Computed properties of Cs2Mn4Se3S (Amm2)

Cs2Mn4Se3S was modelled from CsCo2Se2 (I4/mmm) by replacing 25% of the Se by S in an ordered pattern, then replacing Co by Mn.

PBEsol: plane-wave DFT (our DFT code), gave the structure
SevenNet-l3i5: machine-learned potential, relaxed for itself

Computing times, on virtual CPUs of a shared AMD EPYC server
Method | k-points | One run
PBEsol (our DFT code) | 6×6×6 | 2.5 min on 1 CPU
SevenNet-l3i5 | n/a | under 1 s on 1 CPU
One run is the wall time to compute the 10-atom cell from scratch, at fixed geometry with those k-points, plus any analysis of its bands, orbitals and charges, which differs between methods.

The formation energy's elemental references include antiferromagnetic fcc Mn and the S8 molecule. Bulk Cs2Mn4Se3S was computed with parallel spins. At its relaxed geometry under PBEsol, the lower of two antiparallel starts ends about 45 meV per magnetic atom lower, so the moment, gap and stability given are not the ground state's.

The crystal is orthorhombic, Amm2 (No. 38), with a = 5.228 Å, b = 5.229 Å, c = 14.876 Å. Its sites are Mn 8f (0.246, 0.253, 0.2474); S 2a (0, 0, 0.6602); Se 2b (1/2, 0, 0.1507), 2b (1/2, 0, 0.8460), 2a (0, 0, 0.3463); Cs 2a (0, 0, 0.0036), 2b (1/2, 0, 0.5038).

Property | Method and value
Formation energy (eV/atom) | PBEsol gives −0.584, SevenNet-l3i5 gives −0.645
Spin moment per atom (μB) | PBEsol gives 0.56
Volume per atom (Å³) | PBEsol gives 20.33, SevenNet-l3i5 gives 24.75
Bulk modulus (GPa) | PBEsol gives 62, SevenNet-l3i5 gives 23

It has no band gap in PBEsol, and the states at the Fermi level are mainly Mn d. GAM in the program VASP has no result, as it relaxes the crystal to another structure. Local-orbital PBEsol in the program CP2K has no result, as it didn't converge within the allowed steps.

At 0 K, PBEsol finds no imaginary vibration at the zone centre.